Relaxed structures: CoFe

One point defect at a time was put into CoFe: Fe vacancy (next to 4 Co and 4 Fe); Fe vacancy (next to 6 Co and 2 Fe); Co vacancy (14-fold site). The perfect cell has 24 atoms. Its lattice was held, and the atoms relaxed.

A neutral Fe vacancy (next to 4 Co and 4 Fe) in CoFe (C2/m), 24-atom cell, spin-polarized, relaxed in PBE:
23
Lattice="-4.5074 -4.2401 -0.0983 -4.5074 4.2401 -0.0983 3.8206 0 -7.1088" pbc="T T T"
Co -2.017 -2.813 -6.786
Co -2.044 0 -6.8
Co -2.017 2.813 -6.786
Fe -4.76 0 -5.948
Fe -0.279 -1.382 -5.801
Fe -0.279 1.382 -5.801
Co -2.995 -1.404 -5.005
Co -2.995 1.404 -5.005
Co 1.512 0 -4.922
Fe -1.252 -2.829 -4.057
Fe -1.252 2.829 -4.057
Fe -3.988 -2.859 -3.275
Fe -3.988 2.859 -3.275
Fe -3.927 0 -3.25
Co -6.701 0 -2.393
Co -2.178 -1.4 -2.317
Co -2.178 1.4 -2.317
Fe -4.924 -1.415 -1.458
Fe -4.924 1.415 -1.458
Fe -0.426 0 -1.345
Co -3.158 -2.802 -0.52
Co -3.155 0 -0.505
Co -3.158 2.802 -0.52

A neutral Fe vacancy (next to 6 Co and 2 Fe) in CoFe (C2/m), 24-atom cell, spin-polarized, relaxed in PBE:
23
Lattice="-4.5074 -4.2401 -0.0983 -4.5074 4.2401 -0.0983 3.8206 0 -7.1088" pbc="T T T"
Co -2.017 -2.842 -6.779
Co -2.046 0 -6.79
Co -2.017 2.842 -6.779
Fe -0.273 -1.424 -5.864
Fe -0.273 1.424 -5.864
Co -3.035 -1.398 -5.025
Co -3.035 1.398 -5.025
Co 1.477 0 -4.928
Fe -1.247 -2.856 -4.122
Fe -1.264 0 -4.073
Fe -1.247 2.856 -4.122
Fe -3.957 -2.819 -3.249
Fe -3.943 0 -3.239
Fe -3.957 2.819 -3.249
Co -6.687 0 -2.398
Co -2.181 -1.432 -2.277
Co -2.181 1.432 -2.277
Fe -4.915 -1.418 -1.441
Fe -4.915 1.418 -1.441
Fe -0.407 0 -1.334
Co -3.146 -2.852 -0.466
Co -3.143 0 -0.502
Co -3.146 2.852 -0.466

A neutral Co vacancy (14-fold site) in CoFe (C2/m), 24-atom cell, spin-polarized, relaxed in PBE:
23
Lattice="-4.5074 -4.2401 -0.0983 -4.5074 4.2401 -0.0983 3.8206 0 -7.1088" pbc="T T T"
Co -2.036 -2.836 -6.795
Co -2.036 2.836 -6.795
Fe -4.763 0 -5.958
Fe -0.319 -1.385 -5.889
Fe -0.319 1.385 -5.889
Co -3.016 -1.408 -5.043
Co -3.016 1.408 -5.043
Co 1.473 0 -4.916
Fe -1.255 -2.824 -4.075
Fe -1.256 0 -4.062
Fe -1.255 2.824 -4.075
Fe -3.946 -2.804 -3.25
Fe -3.941 0 -3.24
Fe -3.946 2.804 -3.25
Co -6.697 0 -2.396
Co -2.164 -1.421 -2.282
Co -2.164 1.421 -2.282
Fe -4.933 -1.381 -1.386
Fe -4.933 1.381 -1.386
Fe -0.386 0 -1.348
Co -3.125 -2.836 -0.497
Co -3.142 0 -0.508
Co -3.125 2.836 -0.497
